Relaxed structures: MoRu2Pt2Al4

In MoRu2Pt2Al4, every Pt atom was replaced by Ni or Ir. Each began in the structure of MoRu2Pt2Al4, and the atoms and the lattice relaxed within its symmetry.

MoRu2Pt2Al4 (P3m1), unstable to distortion according to a learned potential, relaxed in PBEsol (VASP):
{"group": "P3m1", "cell": {"a": 4.052, "c": 10.707}, "sites": [["Al", "1a", 0, 0, 0.9119], ["Al", "1b", "1/3", "2/3", 0.2457], ["Al", "1c", "2/3", "1/3", 0.0964], ["Al", "1c", "2/3", "1/3", 0.5598], ["Mo", "1a", 0, 0, 0.6674], ["Pt", "1b", "1/3", "2/3", 0.0033], ["Pt", "1c", "2/3", "1/3", 0.3291], ["Ru", "1a", 0, 0, 0.4398], ["Ru", "1b", "1/3", "2/3", 0.7467]]}

MoRu2Ni2Al4 (P3m1), unstable to distortion according to a learned potential, relaxed in PBEsol (VASP):
{"group": "P3m1", "cell": {"a": 3.938, "c": 10.287}, "sites": [["Al", "1a", 0, 0, 0.9256], ["Al", "1b", "1/3", "2/3", 0.2516], ["Al", "1c", "2/3", "1/3", 0.0926], ["Al", "1c", "2/3", "1/3", 0.5478], ["Mo", "1a", 0, 0, 0.669], ["Ni", "1b", "1/3", "2/3", 0.0067], ["Ni", "1c", "2/3", "1/3", 0.3258], ["Ru", "1a", 0, 0, 0.4201], ["Ru", "1b", "1/3", "2/3", 0.7608]]}

MoRu2Ir2Al4 (P3m1), relaxed in PBEsol (VASP):
{"group": "P3m1", "cell": {"a": 4.078, "c": 10.418}, "sites": [["Al", "1a", 0, 0, 0.9195], ["Al", "1b", "1/3", "2/3", 0.246], ["Al", "1c", "2/3", "1/3", 0.096], ["Al", "1c", "2/3", "1/3", 0.5687], ["Ir", "1b", "1/3", "2/3", 0.0006], ["Ir", "1c", "2/3", "1/3", 0.3371], ["Mo", "1a", 0, 0, 0.6666], ["Ru", "1a", 0, 0, 0.4226], ["Ru", "1b", "1/3", "2/3", 0.743]]}

MoRu2Ni2Al4 (P3m1), held on the lattice of MoRu2Pt2Al4, relaxed in r2SCAN (VASP):
{"group": "P3m1", "cell": {"a": 4.057, "c": 10.798}, "sites": [["Al", "1a", 0, 0, 0.9229], ["Al", "1b", "1/3", "2/3", 0.252], ["Al", "1c", "2/3", "1/3", 0.0961], ["Al", "1c", "2/3", "1/3", 0.5442], ["Mo", "1a", 0, 0, 0.6687], ["Ni", "1b", "1/3", "2/3", 0.0052], ["Ni", "1c", "2/3", "1/3", 0.328], ["Ru", "1a", 0, 0, 0.4266], ["Ru", "1b", "1/3", "2/3", 0.7563]]}

MoRu2Ni2Al4 (P3m1), held on the lattice of MoRu2Pt2Al4, relaxed in PBEsol (VASP):
{"group": "P3m1", "cell": {"a": 4.052, "c": 10.707}, "sites": [["Al", "1a", 0, 0, 0.9208], ["Al", "1b", "1/3", "2/3", 0.2561], ["Al", "1c", "2/3", "1/3", 0.0956], ["Al", "1c", "2/3", "1/3", 0.5462], ["Mo", "1a", 0, 0, 0.6677], ["Ni", "1b", "1/3", "2/3", 0.004], ["Ni", "1c", "2/3", "1/3", 0.3286], ["Ru", "1a", 0, 0, 0.4255], ["Ru", "1b", "1/3", "2/3", 0.7554]]}
